Relaxed structures: HfTiSi2C4

In HfTiSi2C4, one Si atom in 8 (site 1 of 2) was replaced by Ga or In. All runs used one cell of 32 atoms, in which the atoms and the lattice relaxed.

HfTiSi2C4 (P3m1), relaxed in PBEsol (Quantum ESPRESSO):
{"group": "P3m1", "cell": {"a": 3.229, "c": 10.882}, "sites": [["C", "1a", 0, 0, 0.022], ["C", "1a", 0, 0, 0.5043], ["C", "1b", "1/3", "2/3", 0.2468], ["C", "1c", "2/3", "1/3", 0.732], ["Hf", "1c", "2/3", "1/3", 0.9359], ["Si", "1a", 0, 0, 0.1959], ["Si", "1a", 0, 0, 0.6792], ["Ti", "1b", "1/3", "2/3", 0.4359]]}

Ga substituting for Si (site 1 of 2) in HfTiSi2C4 (P3m1), 1 in 8, relaxed in PBEsol (Quantum ESPRESSO):
{"group": "P3m1", "cell": {"a": 6.496, "c": 10.877}, "sites": [["C", "1a", 0, 0, 0.5047], ["C", "1a", 0, 0, 0.9772], ["C", "1b", "1/3", "2/3", 0.2684], ["C", "1c", "2/3", "1/3", 0.7532], ["C", "3d", 0, 0.5, 0.9783], ["C", "3d", 0.1671, 0.3341, 0.7537], ["C", "3d", 0.3544, 0.1772, 0.2644], ["C", "3d", 0.5001, 0.0003, 0.4961], ["Ga", "1a", 0, 0, 0.3178], ["Hf", "1b", "1/3", "2/3", 0.0644], ["Hf", "3d", 0.3332, 0.1666, 0.0642], ["Si", "1a", 0, 0, 0.803], ["Si", "3d", 0.0002, 0.5001, 0.804], ["Si", "3d", 0.5012, 0.0023, 0.3215], ["Ti", "1c", "2/3", "1/3", 0.5634], ["Ti", "3d", 0.167, 0.334, 0.5644]]}

In substituting for Si (site 1 of 2) in HfTiSi2C4 (P3m1), 1 in 8, relaxed in PBEsol (Quantum ESPRESSO):
{"group": "P3m1", "cell": {"a": 6.528, "c": 10.951}, "sites": [["C", "1a", 0, 0, 0.5193], ["C", "1a", 0, 0, 0.9758], ["C", "1b", "1/3", "2/3", 0.2671], ["C", "1c", "2/3", "1/3", 0.7527], ["C", "3d", 0.0005, 0.5003, 0.9773], ["C", "3d", 0.1676, 0.3351, 0.7544], ["C", "3d", 0.3734, 0.1867, 0.2595], ["C", "3d", 0.5003, 0.0005, 0.4961], ["Hf", "1b", "1/3", "2/3", 0.0626], ["Hf", "3d", 0.3339, 0.167, 0.0609], ["In", "1a", 0, 0, 0.3206], ["Si", "1a", 0, 0, 0.8027], ["Si", "3d", 0.0003, 0.5002, 0.8044], ["Si", "3d", 0.5003, 0.0006, 0.3229], ["Ti", "1c", "2/3", "1/3", 0.5632], ["Ti", "3d", 0.1689, 0.3377, 0.5672]]}
